Trigonal La2Sc2AlN5 from first principles

La2Sc2AlN5 was modelled from Y2Sc2AlN5 (R3m; itself made from ScN by substitution) by replacing Y by La.

How was it computed?
Structure relaxed by r2SCAN in our DFT code. Relaxed separately: the hybrid HSE06 (our DFT code), PBEsol (our DFT code) and the machine-learned potential PET-OMat-S.

Computing times, on virtual CPUs of a shared AMD EPYC server
Method | k-points | One run
r2SCAN (our DFT code) | 10×10×10 | 3 min on 1 CPU
PBEsol (our DFT code) | 10×10×10 | 1.7 min on 1 CPU
r2SCAN+rVV10 (VASP) | 10×10×10 | not given
HSE06 (our DFT code) | 10×10×10 | 86 s on 16 CPUs
PET-OMat-S | n/a | 1.1 s on 1 CPU
One run is the wall time to compute the 10-atom cell from scratch, at fixed geometry with those k-points, plus any analysis of its bands, orbitals and charges, which differs between methods.

The density of states is a broadened average over interpolated bands, and can be 20% or more from the value at the Fermi level itself.

What does the calculation predict?
Property | r2SCAN | HSE06 | PBEsol | PET-OMat-S
Band gap (eV) | 0.20 | 0.65 | 0.00 | n/a
Formation energy (eV/atom) | −1.472 | −1.342 | −1.383 | −1.330
Volume per atom (Å³) | 13.36 | 13.27 | 13.07 | 13.47
Density of states at E_F (states/eV per atom) | n/a | n/a | 0.11 | n/a
Highest phonon at Γ (cm⁻¹) | 611 | n/a | 586 | 579

What is known of its stability?
At 0 K, r2SCAN finds it unstable, with imaginary vibration at the zone centre (down to 175i cm⁻¹).

Where are the atoms?
The crystal is trigonal (R3m). Its primitive cell in POSCAR format:
La2Sc2AlN5
1.0
2.8926 -1.67 0
0 -3.3401 0
-0.9642 1.67 -13.8299
N Al Sc La
5 1 2 2
Direct
0.2896 0.2896 0.8688
0.8952 0.8952 0.6856
0.501 0.501 0.503
0.1145 0.1145 0.3435
0.7024 0.7024 0.107
0.8064 0.8064 0.4193
0.5914 0.5914 0.7743
0.1968 0.1968 0.5904
0.9948 0.9948 0.9845
0.4078 0.4078 0.2235